Relaxed structures: CaIrO3

The outermost plane of O on both faces of a (001) film of CaIrO3 was replaced by S or Se. The film has 40 atoms in its cell. They relaxed, at the in-plane lattice that an earlier step gave it.

A (001) film of CaIrO3, about 10 Å thick, relaxed in PBEsol:
40
Lattice="5.6198 0 0 0 7.6103 0 0 0 22.8642" pbc="T T F"
O 1.035 3.961 6.587
O 1.035 7.454 6.587
O 2.7 1.903 7.142
Ca 0.212 1.903 7.253
Ca 5.43 5.708 7.291
Ir 2.668 0.009 7.57
Ir 2.668 3.796 7.57
O 3.014 5.708 7.589
O 4.532 0.347 8.462
O 4.532 3.458 8.462
O 1.775 0.331 9.334
O 1.775 3.475 9.334
O 0.238 5.708 9.488
Ca 3.253 1.903 10.011
Ir 0.008 0 10.107
Ir 0.008 3.805 10.107
Ca 2.457 5.708 10.2
O 5.394 1.903 10.711
O 3.922 4.233 11.102
O 3.922 7.182 11.102
O 1.112 4.233 11.763
O 1.112 7.182 11.763
O 2.584 1.903 12.153
Ca 5.267 5.708 12.664
Ir 2.818 0 12.757
Ir 2.818 3.805 12.757
Ca 0.443 1.903 12.853
O 3.047 5.708 13.376
O 4.585 0.331 13.53
O 4.585 3.475 13.53
O 1.722 0.347 14.402
O 1.722 3.458 14.402
Ir 5.478 0.009 15.294
Ir 5.478 3.796 15.294
O 0.204 5.708 15.275
Ca 3.022 1.903 15.611
Ca 2.62 5.708 15.573
O 5.51 1.903 15.722
O 3.845 3.961 16.277
O 3.845 7.454 16.277

A (001) film of CaIrO3, about 10 Å thick, relaxed in r2SCAN:
40
Lattice="5.6198 0 0 0 7.6103 0 0 0 22.8642" pbc="T T F"
O 0.996 3.975 6.441
O 0.996 7.441 6.441
Ca 0.063 1.903 7.123
O 2.598 1.903 7.117
Ca 5.36 5.708 7.297
Ir 2.567 0.013 7.494
Ir 2.567 3.792 7.494
O 2.898 5.708 7.598
O 4.542 0.324 8.432
O 4.542 3.481 8.432
O 1.863 0.29 9.308
O 1.863 3.515 9.308
O 0.275 5.708 9.493
Ca 3.316 1.903 9.993
Ir 0.071 0.003 10.094
Ir 0.071 3.803 10.094
Ca 2.536 5.708 10.185
O 5.482 1.903 10.679
O 3.986 4.217 11.102
O 3.986 7.199 11.102
O 1.176 4.217 11.762
O 1.176 7.199 11.762
O 2.672 1.903 12.185
Ca 5.346 5.708 12.68
Ir 2.881 0.003 12.77
Ir 2.881 3.803 12.77
Ca 0.506 1.903 12.871
O 3.085 5.708 13.371
O 4.673 0.29 13.556
O 4.673 3.515 13.556
O 1.732 0.324 14.432
O 1.732 3.481 14.432
O 0.088 5.708 15.266
Ir 5.377 0.013 15.37
Ir 5.377 3.792 15.37
Ca 2.551 5.708 15.567
Ca 2.873 1.903 15.741
O 5.408 1.903 15.747
O 3.806 3.975 16.423
O 3.806 7.441 16.423

A (001) film of CaIrO3, about 10 Å thick, with S for the outermost O, spin-polarized, relaxed in PBEsol:
40
Lattice="5.6198 0 0 0 7.6103 0 0 0 22.6902" pbc="T T F"
S 1.648 4.655 5.279
S 1.648 6.761 5.279
O 1.873 1.903 6.743
Ca 5.277 1.903 7.012
Ir 2.239 3.855 7.203
Ir 2.239 7.561 7.203
Ca 5.086 5.708 7.477
O 2.78 5.708 7.716
O 4.729 0.308 8.404
O 4.729 3.497 8.404
O 1.837 0.344 9.114
O 1.837 3.461 9.114
O 0.336 5.708 9.48
Ca 3.341 1.903 9.818
Ca 2.59 5.708 10.048
Ir 0.166 0.027 10.069
Ir 0.166 3.778 10.069
O 5.513 1.903 10.663
O 4.083 4.224 11
O 4.083 7.191 11
O 1.273 4.224 11.691
O 1.273 7.191 11.691
O 2.703 1.903 12.028
Ir 2.976 0.027 12.621
Ir 2.976 3.778 12.621
Ca 5.4 5.708 12.643
Ca 0.531 1.903 12.872
O 3.146 5.708 13.21
O 4.646 0.344 13.576
O 4.646 3.461 13.576
O 1.919 0.308 14.286
O 1.919 3.497 14.286
O 5.59 5.708 14.974
Ca 2.276 5.708 15.213
Ir 5.049 3.855 15.488
Ir 5.049 7.561 15.488
Ca 2.467 1.903 15.678
O 4.683 1.903 15.947
S 4.458 4.655 17.412
S 4.458 6.761 17.412

A (001) film of CaIrO3, about 10 Å thick, with S for the outermost O, spin-polarized, relaxed in r2SCAN (doubtful):
40
Lattice="5.6198 0 0 0 7.6103 0 0 0 22.6902" pbc="T T F"
S 1.534 4.639 5.32
S 1.534 6.776 5.32
O 1.954 1.903 6.685
Ca 5.339 1.903 6.989
Ir 2.304 3.857 7.182
Ir 2.304 7.558 7.182
Ca 5.091 5.708 7.456
O 2.834 5.708 7.744
O 4.684 0.317 8.364
O 4.684 3.488 8.364
O 1.833 0.346 9.076
O 1.833 3.459 9.076
O 0.338 5.708 9.46
Ca 3.342 1.903 9.832
Ir 0.164 0.03 10.037
Ir 0.164 3.776 10.037
Ca 2.596 5.708 10.077
O 5.52 1.903 10.643
O 4.074 4.202 10.999
O 4.074 7.214 10.999
O 1.264 4.202 11.691
O 1.264 7.214 11.691
O 2.71 1.903 12.048
Ca 5.406 5.708 12.613
Ir 2.974 0.03 12.654
Ir 2.974 3.776 12.654
Ca 0.532 1.903 12.858
O 3.148 5.708 13.23
O 4.643 0.346 13.614
O 4.643 3.459 13.614
O 1.874 0.317 14.326
O 1.874 3.488 14.326
O 0.024 5.708 14.946
Ca 2.281 5.708 15.234
Ir 5.113 3.857 15.508
Ir 5.113 7.558 15.508
Ca 2.53 1.903 15.702
O 4.764 1.903 16.005
S 4.344 4.639 17.37
S 4.344 6.776 17.37

A (001) film of CaIrO3, about 10 Å thick, with Se for the outermost O, spin-polarized, relaxed in PBEsol:
40
Lattice="5.6198 0 0 0 7.6103 0 0 0 22.6902" pbc="T T F"
Se 1.274 4.375 5.409
Se 1.274 7.041 5.409
O 2.903 1.903 6.994
Ca 5.311 1.903 7.079
Ir 2.44 0.011 7.279
Ir 2.44 3.794 7.279
Ca 5.049 5.708 7.481
O 2.804 5.708 7.797
O 4.62 0.271 8.369
O 4.62 3.534 8.369
O 1.812 0.332 9.142
O 1.812 3.473 9.142
O 0.299 5.708 9.485
Ca 3.291 1.903 9.871
Ir 0.112 0.019 10.033
Ir 0.112 3.786 10.033
Ca 2.531 5.708 10.118
O 5.465 1.903 10.607
O 4.013 4.19 10.993
O 4.013 7.225 10.993
O 1.203 4.19 11.698
O 1.203 7.225 11.698
O 2.655 1.903 12.084
Ca 5.341 5.708 12.572
Ir 2.922 0.019 12.657
Ir 2.922 3.786 12.657
Ca 0.481 1.903 12.819
O 3.109 5.708 13.205
O 4.622 0.332 13.548
O 4.622 3.473 13.548
O 1.81 0.271 14.321
O 1.81 3.534 14.321
O 5.614 5.708 14.894
Ca 2.239 5.708 15.209
Ir 5.25 0.011 15.412
Ir 5.25 3.794 15.412
Ca 2.501 1.903 15.611
O 0.093 1.903 15.696
Se 4.084 4.375 17.281
Se 4.084 7.041 17.281

A (001) film of CaIrO3, about 10 Å thick, with Se for the outermost O, spin-polarized, relaxed in r2SCAN (doubtful):
40
Lattice="5.6198 0 0 0 7.6103 0 0 0 22.6902" pbc="T T F"
Se 1.225 4.342 5.392
Se 1.225 7.074 5.392
O 2.942 1.903 6.89
Ca 5.344 1.903 7.063
Ir 2.449 0.019 7.231
Ir 2.449 3.786 7.231
Ca 5.022 5.708 7.457
O 2.783 5.708 7.815
O 4.596 0.279 8.363
O 4.596 3.526 8.363
O 1.805 0.357 9.089
O 1.805 3.448 9.089
O 0.295 5.708 9.456
Ca 3.3 1.903 9.862
Ir 0.122 0.019 10.017
Ir 0.122 3.786 10.017
Ca 2.554 5.708 10.111
O 5.477 1.903 10.615
O 4.044 4.196 11.017
O 4.044 7.22 11.017
O 1.234 4.196 11.674
O 1.234 7.22 11.674
O 2.667 1.903 12.075
Ca 5.363 5.708 12.58
Ir 2.931 0.019 12.674
Ir 2.931 3.786 12.674
Ca 0.49 1.903 12.828
O 3.105 5.708 13.235
O 4.615 0.357 13.602
O 4.615 3.448 13.602
O 1.786 0.279 14.327
O 1.786 3.526 14.327
O 5.593 5.708 14.875
Ca 2.212 5.708 15.234
Ir 5.259 0.019 15.459
Ir 5.259 3.786 15.459
Ca 2.534 1.903 15.628
O 0.132 1.903 15.8
Se 4.035 4.342 17.298
Se 4.035 7.074 17.298
